Orthorhombic WCo6Al5 from first principles

The starting structure is a calculated one from the Alexandria database (agm006138233).

Structure relaxed by PBEsol in the program VASP. Also run on that structure: r2SCAN (VASP) and v2-sregTM (VASP).

Computing times, on virtual CPUs of a shared Intel Xeon server
Method | k-points | One run
PBEsol (VASP) | 8×8×5 | 2.8 min on 8 CPUs
r2SCAN (VASP) | 8×8×5 | 9.9 min on 16 CPUs
v2-sregTM (VASP) | 8×8×5 | 6.2 min on 16 CPUs
One run is the wall time to compute the 12-atom cell from scratch, at fixed geometry with those k-points, plus any analysis of its bands, orbitals and charges, which differs between methods.

v2-sregTM is a simplified and regularised form of Tao and Mo's meta-GGA. The density of states is a broadened average over interpolated bands, and can be 20% or more from the value at the Fermi level itself. The spins were started parallel.

The crystal is orthorhombic (Cmmm). Its primitive cell in POSCAR format:
WCo6Al5
1.0
2.0298 -6.0709 0
2.0298 6.0709 0
0 0 5.6977
Al Co W
5 6 1
Direct
0 0 0.5
0.669 0.331 0
0.331 0.669 0
0.6665 0.3335 0.5
0.3335 0.6665 0.5
0.5 0.5 0.2465
0.5 0.5 0.7535
0.8345 0.1655 0.2502
0.1655 0.8345 0.7498
0.1655 0.8345 0.2502
0.8345 0.1655 0.7498
0 0 0

Method | Formation energy (eV/atom) | Spin moment per atom (μB) | Volume per atom (Å³) | Density of states within 0.4 eV of E_F (states/eV per atom)
PBEsol | −0.493 | 0.26 | 11.70 | 0.56
r2SCAN | n/a | 0.29 | n/a | 0.38
v2-sregTM | n/a | 0.28 | n/a | 0.40

It has no band gap in PBEsol, and the states at the Fermi level are mainly Co d.